Trigonal Au2SnGeBr6 from first principles

Au2SnGeBr6 was built from Ag2SnGeBr6 (R3) by replacing Ag by Au.

How was it computed?
We optimised the atoms and lattice with plane-wave PBEsol in our DFT code, keeping the symmetry. We then ran the hybrid HSE06 (VASP) on the result. For comparison we relaxed it with the machine-learned potential MACE-MPA-0+D3(BJ).

Computing times, on virtual CPUs of a shared AMD EPYC server
Method | k-points | One run
PBEsol (our DFT code) | 4×4×4 | 23 s on 1 CPU
SCAN+rVV10 (VASP) | 4×4×4 | not given
r2SCAN (our DFT code) | 4×4×4 | 34 s on 1 CPU
HSE06 (VASP) | 2×2×2 | not given
Hartree-Fock (our DFT code) | 2×2×2 | 90 s on 1 CPU
MACE-MPA-0+D3(BJ) | n/a | under 1 s on 1 CPU
One run is the wall time to compute the 10-atom cell from scratch, at fixed geometry with those k-points, plus any analysis of its bands, orbitals and charges, which differs between methods.

An atom moved by 1.1 Å as the cell relaxed, so its bonds may not be those that it was built with. A machine-learned potential finds that this structure, once disturbed, distorts and gains at least 52 meV per atom. The formation energy's elemental references include the Br2 molecule. A review of the runs doubts the band gap, volume per atom, harmonic-mean electron mass and formation energy from r2SCAN (our DFT code), as the cell's symmetry or starting geometry may have kept it from a lower structure.

What does the calculation predict?
Property | PBEsol | HSE06 | MACE-MPA-0+D3(BJ)
Band gap (eV) | 1.11 | 1.87 | n/a
Formation energy (eV/atom) | −0.435 | n/a | −0.557
Volume per atom (Å³) | 29.63 | n/a | 30.67
Harmonic-mean electron mass (m_e) | 0.231 | n/a | n/a

In PBEsol the gap is direct; the valence edge is mainly Br p. Hartree-Fock typically makes a semiconductor's gap 5.9 eV too wide. Hartree-Fock in our DFT code disagrees on the band gap, giving 7.10 eV.

What is known of its stability?
At 0 K, PBEsol finds almost no stiffness against one strain.

Where are the atoms?
The crystal is trigonal (R-3). Its primitive cell in fractional coordinates:
a, b, c = 7.825, 7.825, 7.825 Å; α, β, γ = 54.61°, 54.61°, 54.61°
Ge 0.3057 0.3057 0.3057
Br 0.2116 0.5453 0.9168
Br 0.5453 0.9168 0.2116
Br 0.9168 0.2116 0.5453
Br 0.3998 0.066 0.6945
Br 0.066 0.6945 0.3998
Br 0.6945 0.3998 0.066
Au 0.0531 0.0531 0.0531
Au 0.5582 0.5582 0.5582
Sn 0.8057 0.8057 0.8057